Relaxed structures: Fe3O4

A uniaxial stress strained Fe3O4 along [001]. Positive strain is tensile. The atoms and the rest of the lattice relaxed, so that the only stress is the imposed one.

Fe3O4 (Fd-3m), spin-polarized, relaxed in r2SCAN+rVV10:
{"group": "Fd-3m", "origin": 2, "cell": {"a": 8.43}, "sites": [["Fe", "8b", 0.125, 0.125, 0.625], ["Fe", "16c", 0, 0, 0], ["O", "32e", 0.0063, 0.0063, 0.2437]]}

Fe3O4 (Fd-3m), -3% uniaxial strain along [001], spin-polarized, relaxed in r2SCAN:
{"group": "I4_1/amd", "origin": 2, "cell": {"a": 6.046, "c": 8.197}, "sites": [["Fe", "4b", 0, 0.25, 0.375], ["Fe", "8c", 0, 0, 0], ["O", "16h", 0, 0.0168, 0.752]]}

Fe3O4 (Fd-3m), -3% uniaxial strain along [001], spin-polarized, relaxed in PBEsol (doubtful):
{"group": "I4_1/amd", "origin": 2, "cell": {"a": 5.765, "c": 7.805}, "sites": [["Fe", "4b", 0, 0.25, 0.375], ["Fe", "8c", 0, 0, 0], ["O", "16h", 0, 0.0289, 0.7558]]}

Fe3O4 (Fd-3m), -3% uniaxial strain along [001], spin-polarized, relaxed in r2SCAN+rVV10:
{"group": "I4_1/amd", "origin": 2, "cell": {"a": 6.031, "c": 8.177}, "sites": [["Fe", "4b", 0, 0.25, 0.375], ["Fe", "8c", 0, 0, 0], ["O", "16h", 0, 0.0168, 0.7518]]}

Fe3O4 (Fd-3m), -3% uniaxial strain along [001], spin-polarized, relaxed in HSE06:
{"group": "I4_1/amd", "origin": 2, "cell": {"a": 6.051, "c": 8.202}, "sites": [["Fe", "4b", 0, 0.25, 0.375], ["Fe", "8c", 0, 0, 0], ["O", "16h", 0, 0.0119, 0.7538]]}

Fe3O4 (Fd-3m), -1.5% uniaxial strain along [001], spin-polarized, relaxed in r2SCAN:
{"group": "I4_1/amd", "origin": 2, "cell": {"a": 6.011, "c": 8.324}, "sites": [["Fe", "4b", 0, 0.25, 0.375], ["Fe", "8c", 0, 0, 0], ["O", "16h", 0, 0.0146, 0.7543]]}

Fe3O4 (Fd-3m), -1.5% uniaxial strain along [001], spin-polarized, relaxed in PBEsol (doubtful):
{"group": "I4_1/amd", "origin": 2, "cell": {"a": 5.727, "c": 7.925}, "sites": [["Fe", "4b", 0, 0.25, 0.375], ["Fe", "8c", 0, 0, 0], ["O", "16h", 0, 0.026, 0.7588]]}

Fe3O4 (Fd-3m), -1.5% uniaxial strain along [001], spin-polarized, relaxed in r2SCAN+rVV10:
{"group": "I4_1/amd", "origin": 2, "cell": {"a": 5.996, "c": 8.303}, "sites": [["Fe", "4b", 0, 0.25, 0.375], ["Fe", "8c", 0, 0, 0], ["O", "16h", 0, 0.0146, 0.7542]]}

Fe3O4 (Fd-3m), -1.5% uniaxial strain along [001], spin-polarized, relaxed in HSE06:
{"group": "I4_1/amd", "origin": 2, "cell": {"a": 6.015, "c": 8.329}, "sites": [["Fe", "4b", 0, 0.25, 0.375], ["Fe", "8c", 0, 0, 0], ["O", "16h", 0, 0.01, 0.7558]]}

Fe3O4 (Fd-3m), +1.5% uniaxial strain along [001], spin-polarized, relaxed in r2SCAN:
{"group": "I4_1/amd", "origin": 2, "cell": {"a": 5.942, "c": 8.577}, "sites": [["Fe", "4a", 0, 0.25, 0.875], ["Fe", "8d", 0, 0, 0.5], ["O", "16h", 0, 0.0108, 0.2581]]}

Fe3O4 (Fd-3m), +1.5% uniaxial strain along [001], spin-polarized, relaxed in PBEsol (doubtful):
{"group": "I4_1/amd", "origin": 2, "cell": {"a": 5.653, "c": 8.167}, "sites": [["Fe", "4a", 0, 0.25, 0.875], ["Fe", "8d", 0, 0, 0.5], ["O", "16h", 0, 0.0207, 0.2643]]}

Fe3O4 (Fd-3m), +1.5% uniaxial strain along [001], spin-polarized, relaxed in r2SCAN+rVV10:
{"group": "I4_1/amd", "origin": 2, "cell": {"a": 5.926, "c": 8.556}, "sites": [["Fe", "4a", 0, 0.25, 0.875], ["Fe", "8d", 0, 0, 0.5], ["O", "16h", 0, 0.0107, 0.2582]]}

Fe3O4 (Fd-3m), +1.5% uniaxial strain along [001], spin-polarized, relaxed in HSE06:
{"group": "I4_1/amd", "origin": 2, "cell": {"a": 5.946, "c": 8.583}, "sites": [["Fe", "4a", 0, 0.25, 0.875], ["Fe", "8d", 0, 0, 0.5], ["O", "16h", 0, 0.0095, 0.2562]]}

Fe3O4 (Fd-3m), +3% uniaxial strain along [001], spin-polarized, relaxed in r2SCAN:
{"group": "I4_1/amd", "origin": 2, "cell": {"a": 5.909, "c": 8.704}, "sites": [["Fe", "4a", 0, 0.25, 0.875], ["Fe", "8d", 0, 0, 0.5], ["O", "16h", 0, 0.0092, 0.2597]]}

Fe3O4 (Fd-3m), +3% uniaxial strain along [001], spin-polarized, relaxed in PBEsol (doubtful):
{"group": "I4_1/amd", "origin": 2, "cell": {"a": 5.617, "c": 8.288}, "sites": [["Fe", "4a", 0, 0.25, 0.875], ["Fe", "8d", 0, 0, 0.5], ["O", "16h", 0, 0.0183, 0.2667]]}

Fe3O4 (Fd-3m), +3% uniaxial strain along [001], spin-polarized, relaxed in r2SCAN+rVV10:
{"group": "I4_1/amd", "origin": 2, "cell": {"a": 5.893, "c": 8.683}, "sites": [["Fe", "4a", 0, 0.25, 0.875], ["Fe", "8d", 0, 0, 0.5], ["O", "16h", 0, 0.009, 0.2599]]}

Fe3O4 (Fd-3m), +3% uniaxial strain along [001], spin-polarized, relaxed in HSE06:
{"group": "I4_1/amd", "origin": 2, "cell": {"a": 5.915, "c": 8.709}, "sites": [["Fe", "4a", 0, 0.25, 0.875], ["Fe", "8d", 0, 0, 0.5], ["O", "16h", 0, 0.0081, 0.2574]]}

Fe3O4 (Fd-3m), +3% uniaxial strain along [001], other dimensions held, spin-polarized, relaxed in r2SCAN:
{"group": "I4_1/amd", "origin": 2, "cell": {"a": 5.975, "c": 8.704}, "sites": [["Fe", "4a", 0, 0.25, 0.875], ["Fe", "8d", 0, 0, 0.5], ["O", "16h", 0, 0.0106, 0.2586]]}

Fe3O4 (Fd-3m), +3% uniaxial strain along [001], other dimensions held, spin-polarized, relaxed in PBEsol (doubtful):
{"group": "I4_1/amd", "origin": 2, "cell": {"a": 5.69, "c": 8.288}, "sites": [["Fe", "4a", 0, 0.25, 0.875], ["Fe", "8d", 0, 0, 0.5], ["O", "16h", 0, 0.0207, 0.2654]]}

Fe3O4 (Fd-3m), +3% uniaxial strain along [001], other dimensions held, spin-polarized, relaxed in r2SCAN+rVV10:
{"group": "I4_1/amd", "origin": 2, "cell": {"a": 5.961, "c": 8.683}, "sites": [["Fe", "4a", 0, 0.25, 0.875], ["Fe", "8d", 0, 0, 0.5], ["O", "16h", 0, 0.0105, 0.2586]]}

Fe3O4 (Fd-3m), +3% uniaxial strain along [001], other dimensions held, spin-polarized, relaxed in HSE06:
{"group": "I4_1/amd", "origin": 2, "cell": {"a": 5.979, "c": 8.709}, "sites": [["Fe", "4a", 0, 0.25, 0.875], ["Fe", "8d", 0, 0, 0.5], ["O", "16h", 0, 0.0091, 0.2565]]}
